Relaxed structures: Sr2ZnPAs

Films of Sr2ZnPAs with (100) faces were cut to different thicknesses. Each has the bulk's composition, and bare surfaces. Indices refer to the conventional cell of the ordered crystal (Cmc21). The in-plane lattice was held at the bulk's, and all atoms relaxed.

The (100) surface of Sr2ZnPAs (Cmc21), 4.2 Å film, relaxed in PBEsol:
20
Lattice="7.5289 0 0 0 15.9688 0 0 0 15.1084" pbc="T T F"
Sr 3.973 7.6 5.539
Sr 0.209 8.369 5.539
P 5.92 5.62 6.138
P 2.156 10.349 6.138
Sr 0.238 3.574 7.033
Sr 4.003 12.395 7.033
Zn 2.983 0.946 7.298
Zn 6.748 15.023 7.298
As 5.564 1.302 7.487
As 1.8 14.667 7.487
As 1.8 6.683 7.622
As 5.564 9.286 7.622
Zn 6.748 7.038 7.81
Zn 2.983 8.93 7.81
Sr 4.003 4.411 8.075
Sr 0.238 11.558 8.075
P 2.156 2.364 8.97
P 5.92 13.605 8.97
Sr 0.209 0.385 9.569
Sr 3.973 15.584 9.569

The (100) surface of Sr2ZnPAs (Cmc21), 6.3 Å film, relaxed in PBEsol:
30
Lattice="7.5289 0 0 0 15.9688 0 0 0 17.2168" pbc="T T F"
As 5.143 1.094 6.34
As 1.379 14.875 6.34
P 5.997 5.679 6.43
P 2.232 10.29 6.43
Zn 2.685 0.976 6.487
Zn 6.449 14.993 6.487
Sr 0.93 4.169 6.573
Sr 4.695 11.8 6.573
Sr 3.853 7.626 6.689
Sr 0.088 8.343 6.689
Sr 7.442 0.647 8.608
P 2.079 2.421 8.608
Sr 4.779 3.409 8.608
Zn 6.573 6.069 8.608
As 1.715 6.46 8.608
As 5.48 9.508 8.608
Zn 2.808 9.9 8.608
Sr 1.014 12.559 8.608
P 5.843 13.548 8.608
Sr 3.677 15.322 8.608
Sr 3.853 7.626 10.527
Sr 0.088 8.343 10.527
Sr 0.93 4.169 10.643
Sr 4.695 11.8 10.643
Zn 2.685 0.976 10.73
Zn 6.449 14.993 10.73
P 5.997 5.679 10.786
P 2.232 10.29 10.786
As 5.143 1.094 10.877
As 1.379 14.875 10.877

The (100) surface of Sr2ZnPAs (Cmc21), 6.3 Å film, relaxed in r2SCAN:
30
Lattice="7.6083 0 0 0 16.2209 0 0 0 17.2168" pbc="T T F"
As 5.168 1.115 6.313
As 1.364 15.106 6.313
Zn 2.721 0.914 6.393
P 6.068 5.771 6.428
P 2.264 10.449 6.428
Zn 6.525 15.307 6.393
Sr 0.959 4.245 6.562
Sr 4.763 11.975 6.562
Sr 3.912 7.756 6.692
Sr 0.108 8.465 6.692
Sr 7.508 0.632 8.608
P 2.064 2.446 8.608
Sr 4.797 3.451 8.608
Zn 6.654 6.129 8.608
As 1.753 6.557 8.608
As 5.557 9.664 8.608
Zn 2.85 10.092 8.608
Sr 0.993 12.77 8.608
P 5.868 13.775 8.608
Sr 3.704 15.589 8.608
Sr 3.912 7.756 10.524
Sr 0.108 8.465 10.524
Sr 0.959 4.245 10.654
Sr 4.763 11.975 10.654
Zn 2.721 0.914 10.824
P 6.068 5.771 10.788
P 2.264 10.449 10.788
Zn 6.525 15.307 10.824
As 5.168 1.115 10.904
As 1.364 15.106 10.904

The (100) surface of Sr2ZnPAs (Cmc21), 8.4 Å film, relaxed in PBEsol:
40
Lattice="7.5289 0 0 0 15.9688 0 0 0 19.3251" pbc="T T F"
Sr 3.548 7.695 6.348
Sr 7.313 8.274 6.348
Sr 0.439 3.766 6.547
P 5.649 5.626 6.468
P 1.885 10.343 6.468
Sr 4.204 12.202 6.547
As 5.64 1.138 6.787
As 1.875 14.83 6.787
Zn 3.152 0.957 6.913
Zn 6.916 15.012 6.913
As 1.524 6.372 8.138
As 5.289 9.597 8.138
Sr 4.774 3.517 8.543
Zn 6.644 6.034 8.505
Zn 2.88 9.935 8.505
Sr 1.01 12.452 8.543
P 2.135 2.45 8.627
P 5.899 13.519 8.627
Sr 0.088 0.579 9.283
Sr 3.853 15.389 9.283
Sr 3.853 7.405 10.042
Sr 0.088 8.564 10.042
P 5.899 5.534 10.698
P 2.135 10.434 10.698
Zn 2.88 1.95 10.82
Sr 1.01 4.467 10.783
Sr 4.774 11.501 10.783
Zn 6.644 14.019 10.82
As 5.289 1.612 11.187
As 1.524 14.356 11.187
Zn 6.916 7.027 12.412
Zn 3.152 8.941 12.412
As 1.875 6.846 12.539
As 5.64 9.123 12.539
Sr 4.204 4.218 12.778
Sr 0.439 11.751 12.778
P 1.885 2.358 12.857
P 5.649 13.61 12.857
Sr 7.313 0.29 12.977
Sr 3.548 15.679 12.977

The (100) surface of Sr2ZnPAs (Cmc21), 8.4 Å film, relaxed in r2SCAN:
40
Lattice="7.6083 0 0 0 16.2209 0 0 0 19.3251" pbc="T T F"
Sr 3.597 7.808 6.335
Sr 7.402 8.413 6.335
P 5.723 5.717 6.446
P 1.919 10.504 6.446
Sr 0.46 3.83 6.522
Sr 4.264 12.391 6.522
As 5.681 1.141 6.755
As 1.876 15.08 6.755
Zn 3.182 0.946 6.881
Zn 6.986 15.275 6.881
As 1.533 6.479 8.131
As 5.337 9.742 8.131
Sr 4.814 3.569 8.513
Zn 6.729 6.107 8.487
Zn 2.925 10.114 8.487
Sr 1.01 12.652 8.513
P 2.157 2.463 8.632
P 5.961 13.758 8.632
Sr 0.074 0.58 9.273
Sr 3.878 15.64 9.273
Sr 3.878 7.53 10.052
Sr 0.074 8.691 10.052
P 5.961 5.648 10.693
P 2.157 10.573 10.693
Zn 2.925 2.004 10.838
Sr 1.01 4.542 10.812
Sr 4.814 11.679 10.812
Zn 6.729 14.217 10.838
As 5.337 1.631 11.195
As 1.533 14.59 11.195
Zn 6.986 7.165 12.444
Zn 3.182 9.056 12.444
As 1.876 6.969 12.57
As 5.681 9.251 12.57
Sr 4.264 4.28 12.803
Sr 0.46 11.941 12.803
P 1.919 2.393 12.879
P 5.723 13.827 12.879
Sr 7.402 0.302 12.99
Sr 3.597 15.919 12.99
